C6H10Cl4N4Sn (P-1)

C6H10Cl4N4Sn was built from C6H10Cl4N4Pt (P-1) by replacing Pt by Sn.

r2SCAN+D3(BJ): meta-GGA DFT (our DFT code), gave the structure
HSE06+D3(BJ): hybrid DFT (our DFT code), at the r2SCAN+D3(BJ) geometry
rVV10: plane-wave DFT (our DFT code), relaxed for itself

Computing times, on virtual CPUs of a shared AMD EPYC server
Method | k-points | One run
r2SCAN+D3(BJ) (our DFT code) | 3×3×3 | 66 s on 1 CPU
r2SCAN+D3(BJ) (VASP) | 3×3×3 | not given
rVV10 (our DFT code) | 3×3×3 | 43 s on 1 CPU
r2SCAN+rVV10 (our DFT code) | 3×3×3 | 34 s on 1 CPU
mTASK (VASP) | 3×3×3 | not given
RS-DDH (our DFT code) | 2×2×2 | 71 s on 1 CPU
HSE06+D3(BJ) (our DFT code) | 3×3×3 | 80 s on 2 CPUs
One run is the wall time to compute the 25-atom cell from scratch, at fixed geometry with those k-points, plus any analysis of its bands, orbitals and charges, which differs between methods. One run of RS-DDH (our DFT code) leaves out the run for its permittivity. Semilocal runs correct the energies, forces and stresses of HSE06+D3(BJ) (our DFT code) for a coarse k-mesh, and a single run's time leaves them out.

The cell's proportions changed by 25% as it relaxed. A machine-learned potential finds that this structure, once disturbed, distorts and gains at least 13 meV per atom. The formation energy's elemental references include diamond-cubic C. The HSE06+D3(BJ) k-mesh is coarse, which can put its gap about 0.05 eV off.

The crystal is triclinic, P-1 (No. 2), with a = 7.079 Å, b = 7.256 Å, c = 7.428 Å, α = 77.2°, β = 67.9°, γ = 73.6°. Its sites are H 2i (0.206, 0.873, 0.385), 2i (0.103, 0.835, 0.072), 2i (0.517, 0.274, 0.207), 2i (0.241, 0.303, 0.052), 2i (0.398, 0.213, 0.723); C 2i (0.303, 0.826, 0.244), 2i (0.255, 0.808, 0.084), 2i (0.553, 0.249, 0.059); N 2i (0.598, 0.735, 0.014), 2i (0.511, 0.779, 0.198); Cl 2i (0.075, 0.649, 0.767), 2i (0.250, 0.152, 0.567); Sn 1g (0, 1/2, 1/2).

Method | Band gap (eV) | Formation energy (eV/atom) | Volume per atom (Å³) | Bulk modulus (GPa)
r2SCAN+D3(BJ) | 1.82 | −0.291 | 13.45 | n/a
HSE06+D3(BJ) | 2.47 | n/a | n/a | n/a
rVV10 | 1.61 | −0.303 | 13.45 | 12

In r2SCAN+D3(BJ) the gap is nearly direct; the valence edge is mainly Cl p and Sn s; the conduction edge is mainly Sn p. The hybrid RS-DDH in our DFT code disagrees on the band gap, giving 3.67 eV.

At 0 K, rVV10 finds it unstable, with imaginary vibration at the zone centre (down to 63i cm⁻¹).